Relaxed structures: ZrTi2Ni3Si3

Biaxial strain was applied to ZrTi2Ni3Si3 in the (0001) plane. Positive strain is tensile. Indices refer to the conventional cell of the ordered crystal (P3m1). On the cubic axes of the simpler crystal in which Ti and Zr aren't told apart, (0001) is of the type {111}. The atoms and the rest of the lattice relaxed, so that the only stress is the imposed one.

ZrTi2Ni3Si3 (P3m1), relaxed in r2SCAN (our DFT code):
{"group": "P3m1", "cell": {"a": 3.974, "c": 9.786}, "sites": [["Ni", "1a", 0, 0, 0.7591], ["Ni", "1b", "1/3", "2/3", 0.0811], ["Ni", "1c", "2/3", "1/3", 0.4059], ["Si", "1a", 0, 0, 0.0021], ["Si", "1b", "1/3", "2/3", 0.3231], ["Si", "1c", "2/3", "1/3", 0.6777], ["Ti", "1b", "1/3", "2/3", 0.8372], ["Ti", "1c", "2/3", "1/3", 0.1637], ["Zr", "1a", 0, 0, 0.5002]]}

ZrTi2Ni3Si3 (P3m1), relaxed in LDA (VASP):
{"group": "P3m1", "cell": {"a": 3.926, "c": 9.667}, "sites": [["Ni", "1a", 0, 0, 0.7591], ["Ni", "1b", "1/3", "2/3", 0.0809], ["Ni", "1c", "2/3", "1/3", 0.4063], ["Si", "1a", 0, 0, 0.0023], ["Si", "1b", "1/3", "2/3", 0.3229], ["Si", "1c", "2/3", "1/3", 0.6776], ["Ti", "1b", "1/3", "2/3", 0.837], ["Ti", "1c", "2/3", "1/3", 0.1634], ["Zr", "1a", 0, 0, 0.5007]]}

ZrTi2Ni3Si3 (P3m1), -1.5% biaxial strain in the (0001) plane, relaxed in r2SCAN (our DFT code):
{"group": "P3m1", "cell": {"a": 3.914, "c": 9.889}, "sites": [["Ni", "1a", 0, 0, 0.7589], ["Ni", "1b", "1/3", "2/3", 0.0808], ["Ni", "1c", "2/3", "1/3", 0.4042], ["Si", "1a", 0, 0, 0.0013], ["Si", "1b", "1/3", "2/3", 0.322], ["Si", "1c", "2/3", "1/3", 0.6785], ["Ti", "1b", "1/3", "2/3", 0.8387], ["Ti", "1c", "2/3", "1/3", 0.1643], ["Zr", "1a", 0, 0, 0.5013]]}

ZrTi2Ni3Si3 (P3m1), -1.5% biaxial strain in the (0001) plane, relaxed in PBEsol (our DFT code):
{"group": "P3m1", "cell": {"a": 3.895, "c": 9.841}, "sites": [["Ni", "1a", 0, 0, 0.7587], ["Ni", "1b", "1/3", "2/3", 0.0807], ["Ni", "1c", "2/3", "1/3", 0.4049], ["Si", "1a", 0, 0, 0.0012], ["Si", "1b", "1/3", "2/3", 0.3221], ["Si", "1c", "2/3", "1/3", 0.6778], ["Ti", "1b", "1/3", "2/3", 0.8384], ["Ti", "1c", "2/3", "1/3", 0.1643], ["Zr", "1a", 0, 0, 0.5018]]}

ZrTi2Ni3Si3 (P3m1), -1.5% biaxial strain in the (0001) plane, relaxed in LDA (VASP):
{"group": "P3m1", "cell": {"a": 3.867, "c": 9.775}, "sites": [["Ni", "1a", 0, 0, 0.759], ["Ni", "1b", "1/3", "2/3", 0.0806], ["Ni", "1c", "2/3", "1/3", 0.4046], ["Si", "1a", 0, 0, 0.0013], ["Si", "1b", "1/3", "2/3", 0.3217], ["Si", "1c", "2/3", "1/3", 0.6782], ["Ti", "1b", "1/3", "2/3", 0.8386], ["Ti", "1c", "2/3", "1/3", 0.1641], ["Zr", "1a", 0, 0, 0.5019]]}

ZrTi2Ni3Si3 (P3m1), +1.5% biaxial strain in the (0001) plane, relaxed in r2SCAN (our DFT code):
{"group": "P3m1", "cell": {"a": 4.033, "c": 9.692}, "sites": [["Ni", "1a", 0, 0, 0.7592], ["Ni", "1b", "1/3", "2/3", 0.0814], ["Ni", "1c", "2/3", "1/3", 0.4075], ["Si", "1a", 0, 0, 0.0029], ["Si", "1b", "1/3", "2/3", 0.3241], ["Si", "1c", "2/3", "1/3", 0.677], ["Ti", "1b", "1/3", "2/3", 0.8358], ["Ti", "1c", "2/3", "1/3", 0.163], ["Zr", "1a", 0, 0, 0.4991]]}

ZrTi2Ni3Si3 (P3m1), +1.5% biaxial strain in the (0001) plane, relaxed in PBEsol (our DFT code):
{"group": "P3m1", "cell": {"a": 4.014, "c": 9.637}, "sites": [["Ni", "1a", 0, 0, 0.759], ["Ni", "1b", "1/3", "2/3", 0.0813], ["Ni", "1c", "2/3", "1/3", 0.408], ["Si", "1a", 0, 0, 0.0032], ["Si", "1b", "1/3", "2/3", 0.3245], ["Si", "1c", "2/3", "1/3", 0.6766], ["Ti", "1b", "1/3", "2/3", 0.8353], ["Ti", "1c", "2/3", "1/3", 0.1628], ["Zr", "1a", 0, 0, 0.4994]]}

ZrTi2Ni3Si3 (P3m1), +1.5% biaxial strain in the (0001) plane, relaxed in LDA (VASP):
{"group": "P3m1", "cell": {"a": 3.985, "c": 9.566}, "sites": [["Ni", "1a", 0, 0, 0.7592], ["Ni", "1b", "1/3", "2/3", 0.0811], ["Ni", "1c", "2/3", "1/3", 0.4078], ["Si", "1a", 0, 0, 0.0033], ["Si", "1b", "1/3", "2/3", 0.3241], ["Si", "1c", "2/3", "1/3", 0.6771], ["Ti", "1b", "1/3", "2/3", 0.8354], ["Ti", "1c", "2/3", "1/3", 0.1627], ["Zr", "1a", 0, 0, 0.4994]]}

ZrTi2Ni3Si3 (P3m1), +3% biaxial strain in the (0001) plane, relaxed in r2SCAN (our DFT code):
{"group": "P3m1", "cell": {"a": 4.093, "c": 9.604}, "sites": [["Ni", "1a", 0, 0, 0.7594], ["Ni", "1b", "1/3", "2/3", 0.0816], ["Ni", "1c", "2/3", "1/3", 0.4088], ["Si", "1a", 0, 0, 0.0038], ["Si", "1b", "1/3", "2/3", 0.3253], ["Si", "1c", "2/3", "1/3", 0.6763], ["Ti", "1b", "1/3", "2/3", 0.8344], ["Ti", "1c", "2/3", "1/3", 0.1624], ["Zr", "1a", 0, 0, 0.4981]]}

ZrTi2Ni3Si3 (P3m1), +3% biaxial strain in the (0001) plane, relaxed in PBEsol (our DFT code):
{"group": "P3m1", "cell": {"a": 4.073, "c": 9.546}, "sites": [["Ni", "1a", 0, 0, 0.7591], ["Ni", "1b", "1/3", "2/3", 0.0815], ["Ni", "1c", "2/3", "1/3", 0.4092], ["Si", "1a", 0, 0, 0.0043], ["Si", "1b", "1/3", "2/3", 0.3257], ["Si", "1c", "2/3", "1/3", 0.6762], ["Ti", "1b", "1/3", "2/3", 0.8338], ["Ti", "1c", "2/3", "1/3", 0.162], ["Zr", "1a", 0, 0, 0.4982]]}

ZrTi2Ni3Si3 (P3m1), +3% biaxial strain in the (0001) plane, relaxed in LDA (VASP):
{"group": "P3m1", "cell": {"a": 4.044, "c": 9.472}, "sites": [["Ni", "1a", 0, 0, 0.7593], ["Ni", "1b", "1/3", "2/3", 0.0813], ["Ni", "1c", "2/3", "1/3", 0.409], ["Si", "1a", 0, 0, 0.0044], ["Si", "1b", "1/3", "2/3", 0.3254], ["Si", "1c", "2/3", "1/3", 0.6767], ["Ti", "1b", "1/3", "2/3", 0.8339], ["Ti", "1c", "2/3", "1/3", 0.1618], ["Zr", "1a", 0, 0, 0.4982]]}

ZrTi2Ni3Si3 (P3m1), +3% biaxial strain in the (0001) plane, other dimensions held, relaxed in r2SCAN (our DFT code):
{"group": "P3m1", "cell": {"a": 4.093, "c": 9.786}, "sites": [["Ni", "1a", 0, 0, 0.7593], ["Ni", "1b", "1/3", "2/3", 0.0816], ["Ni", "1c", "2/3", "1/3", 0.4075], ["Si", "1a", 0, 0, 0.0028], ["Si", "1b", "1/3", "2/3", 0.3243], ["Si", "1c", "2/3", "1/3", 0.6768], ["Ti", "1b", "1/3", "2/3", 0.8358], ["Ti", "1c", "2/3", "1/3", 0.1631], ["Zr", "1a", 0, 0, 0.4987]]}

ZrTi2Ni3Si3 (P3m1), +3% biaxial strain in the (0001) plane, other dimensions held, relaxed in PBEsol (our DFT code):
{"group": "P3m1", "cell": {"a": 4.073, "c": 9.735}, "sites": [["Ni", "1a", 0, 0, 0.759], ["Ni", "1b", "1/3", "2/3", 0.0815], ["Ni", "1c", "2/3", "1/3", 0.4081], ["Si", "1a", 0, 0, 0.0031], ["Si", "1b", "1/3", "2/3", 0.3247], ["Si", "1c", "2/3", "1/3", 0.6765], ["Ti", "1b", "1/3", "2/3", 0.8353], ["Ti", "1c", "2/3", "1/3", 0.1629], ["Zr", "1a", 0, 0, 0.499]]}

ZrTi2Ni3Si3 (P3m1), +3% biaxial strain in the (0001) plane, other dimensions held, relaxed in LDA (VASP):
{"group": "P3m1", "cell": {"a": 4.044, "c": 9.667}, "sites": [["Ni", "1a", 0, 0, 0.7592], ["Ni", "1b", "1/3", "2/3", 0.0813], ["Ni", "1c", "2/3", "1/3", 0.4078], ["Si", "1a", 0, 0, 0.0032], ["Si", "1b", "1/3", "2/3", 0.3243], ["Si", "1c", "2/3", "1/3", 0.677], ["Ti", "1b", "1/3", "2/3", 0.8354], ["Ti", "1c", "2/3", "1/3", 0.1628], ["Zr", "1a", 0, 0, 0.499]]}
